Relaxed structures: TiCo5

Biaxial strain was applied to TiCo5 in the (001) plane. Positive strain is tensile. The atoms and the rest of the lattice relaxed, so that the only stress is the imposed one.

TiCo5 (F-43m), spin-polarized, relaxed in PBEsol (VASP):
{"group": "F-43m", "cell": {"a": 6.48}, "sites": [["Co", "4d", 0.25, 0.25, 0.75], ["Co", "16e", 0.1245, 0.1245, 0.3755], ["Ti", "4a", 0, 0, 0]]}

TiCo5 (F-43m), spin-polarized, relaxed in LDA (our DFT code):
{"group": "F-43m", "cell": {"a": 6.405}, "sites": [["Co", "4d", 0.25, 0.25, 0.75], ["Co", "16e", 0.1244, 0.1244, 0.3756], ["Ti", "4a", 0, 0, 0]]}

TiCo5 (F-43m), +0.75% biaxial strain in the (001) plane, spin-polarized, relaxed in PBEsol (VASP):
{"group": "I-4m2", "cell": {"a": 4.616, "c": 6.433}, "sites": [["Co", "2d", 0, 0.5, 0.75], ["Co", "8i", 0, 0.2492, 0.3758], ["Ti", "2a", 0, 0, 0]]}

TiCo5 (F-43m), +0.75% biaxial strain in the (001) plane, spin-polarized, relaxed in LDA (our DFT code):
{"group": "I-4m2", "cell": {"a": 4.563, "c": 6.357}, "sites": [["Co", "2d", 0, 0.5, 0.75], ["Co", "8i", 0, 0.2491, 0.3758], ["Ti", "2a", 0, 0, 0]]}

TiCo5 (F-43m), +0.75% biaxial strain in the (001) plane, spin-polarized, relaxed in r2SCAN (our DFT code) (doubtful):
{"group": "I-4m2", "cell": {"a": 4.68, "c": 6.516}, "sites": [["Co", "2d", 0, 0.5, 0.75], ["Co", "8i", 0, 0.2496, 0.3753], ["Ti", "2a", 0, 0, 0]]}

TiCo5 (F-43m), +1.5% biaxial strain in the (001) plane, spin-polarized, relaxed in PBEsol (VASP) (doubtful):
{"group": "I-4m2", "cell": {"a": 4.65, "c": 6.387}, "sites": [["Co", "2d", 0, 0.5, 0.75], ["Co", "8i", 0, 0.2494, 0.376], ["Ti", "2a", 0, 0, 0]]}

TiCo5 (F-43m), +1.5% biaxial strain in the (001) plane, spin-polarized, relaxed in LDA (our DFT code):
{"group": "I-4m2", "cell": {"a": 4.597, "c": 6.311}, "sites": [["Co", "2c", 0, 0.5, 0.25], ["Co", "8i", 0, 0.2493, 0.6239], ["Ti", "2a", 0, 0, 0]]}

TiCo5 (F-43m), +1.5% biaxial strain in the (001) plane, spin-polarized, relaxed in r2SCAN (our DFT code) (doubtful):
{"group": "I-4m2", "cell": {"a": 4.715, "c": 6.464}, "sites": [["Co", "2c", 0, 0.5, 0.25], ["Co", "8i", 0, 0.2498, 0.6248], ["Ti", "2a", 0, 0, 0]]}

TiCo5 (F-43m), +2.25% biaxial strain in the (001) plane, spin-polarized, relaxed in PBEsol (VASP) (doubtful):
{"group": "I-4m2", "cell": {"a": 4.685, "c": 6.343}, "sites": [["Co", "2c", 0, 0.5, 0.25], ["Co", "8i", 0, 0.2497, 0.6238], ["Ti", "2a", 0, 0, 0]]}

TiCo5 (F-43m), +2.25% biaxial strain in the (001) plane, spin-polarized, relaxed in LDA (our DFT code):
{"group": "I-4m2", "cell": {"a": 4.631, "c": 6.267}, "sites": [["Co", "2d", 0, 0.5, 0.75], ["Co", "8i", 0, 0.2496, 0.3763], ["Ti", "2a", 0, 0, 0]]}

TiCo5 (F-43m), +2.25% biaxial strain in the (001) plane, spin-polarized, relaxed in r2SCAN (our DFT code) (doubtful):
{"group": "I-4m2", "cell": {"a": 4.749, "c": 6.414}, "sites": [["Co", "2d", 0, 0.5, 0.75], ["Co", "8i", 0, 0.25, 0.3752], ["Ti", "2a", 0, 0, 0]]}

TiCo5 (F-43m), +2.25% biaxial strain in the (001) plane, other dimensions held, spin-polarized, relaxed in PBEsol (VASP) (doubtful):
{"group": "I-4m2", "cell": {"a": 4.685, "c": 6.48}, "sites": [["Co", "2c", 0, 0.5, 0.25], ["Co", "8i", 0, 0.2493, 0.6241], ["Ti", "2a", 0, 0, 0]]}

TiCo5 (F-43m), +2.25% biaxial strain in the (001) plane, other dimensions held, spin-polarized, relaxed in LDA (our DFT code):
{"group": "I-4m2", "cell": {"a": 4.631, "c": 6.405}, "sites": [["Co", "2d", 0, 0.5, 0.75], ["Co", "8i", 0, 0.2492, 0.376], ["Ti", "2a", 0, 0, 0]]}

TiCo5 (F-43m), +2.25% biaxial strain in the (001) plane, other dimensions held, spin-polarized, relaxed in r2SCAN (our DFT code) (doubtful):
{"group": "I-4m2", "cell": {"a": 4.749, "c": 6.569}, "sites": [["Co", "2d", 0, 0.5, 0.75], ["Co", "8i", 0, 0.2499, 0.3751], ["Ti", "2a", 0, 0, 0]]}
